Computed properties of Li2CdGeSe2Te2 (Ama2)

This crystal was derived from Cu2CdGeSe2Te2 (Fmm2) by replacing Cu by Li, then rearranging the Li and Ge atoms into a pattern of space group Ama2.

VASP relaxed the cell in r2SCAN, with PBE PAW potentials (Li_sv, Ge_d, Se, Cd, Te), a 520 eV cutoff, Gaussian smearing of 0.02 eV. A copy was also relaxed with PBEsol (GPAW) and the machine-learned potential PET-OMAD-S+D3(BJ).

Computing times, on virtual CPUs of a shared Intel Xeon server
Method | k-points | One run
r2SCAN (VASP) | 4×4×3 | not given
r2SCAN (GPAW) | 4×4×3 | 3.1 min on 8 CPUs
PBEsol (GPAW) | 4×4×3 | 3.2 min on 2 CPUs
rSCAN (GPAW) | 4×4×3 | 6.1 min on 4 CPUs
SCAN+rVV10 (VASP) | 4×4×3 | not given
PET-OMAD-S+D3(BJ) | n/a | under 1 s on 1 CPU
One run is the wall time to compute the 16-atom cell from scratch, at fixed geometry with those k-points, plus any analysis of its bands, orbitals and charges, which differs between methods.

The crystal is orthorhombic (Ama2). Its primitive cell in fractional coordinates:
a, b, c = 7.541, 7.541, 8.49 Å; α, β, γ = 90°, 90°, 109.3°
Li 0.7607 0.7393 0.25
Li 0.7607 0.7393 0.75
Li 0.2434 0.803 0.5
Li 0.697 0.2566 0
Ge 0.2467 0.2533 0.75
Ge 0.2467 0.2533 0.25
Se 0.1286 0.9209 0.2505
Se 0.5791 0.3714 0.7505
Se 0.1286 0.9209 0.7495
Se 0.5791 0.3714 0.2495
Cd 0.6739 0.2008 0.5
Cd 0.2992 0.8261 0
Te 0.5976 0.8288 0.5
Te 0.1181 0.3966 0
Te 0.1034 0.3819 0.5
Te 0.6712 0.9024 0

Property | r2SCAN | PBEsol | PET-OMAD-S+D3(BJ)
Formation energy (eV/atom) | −0.634 | −0.481 | −0.444
Volume per atom (Å³) | 28.48 | 27.50 | 25.92

It has no band gap in r2SCAN.

At 0 K, PET-OMAD-S+D3(BJ) finds a vibration that is very soft or unstable. In r2SCAN another ordering, of space group C2, lies 113 meV/atom lower.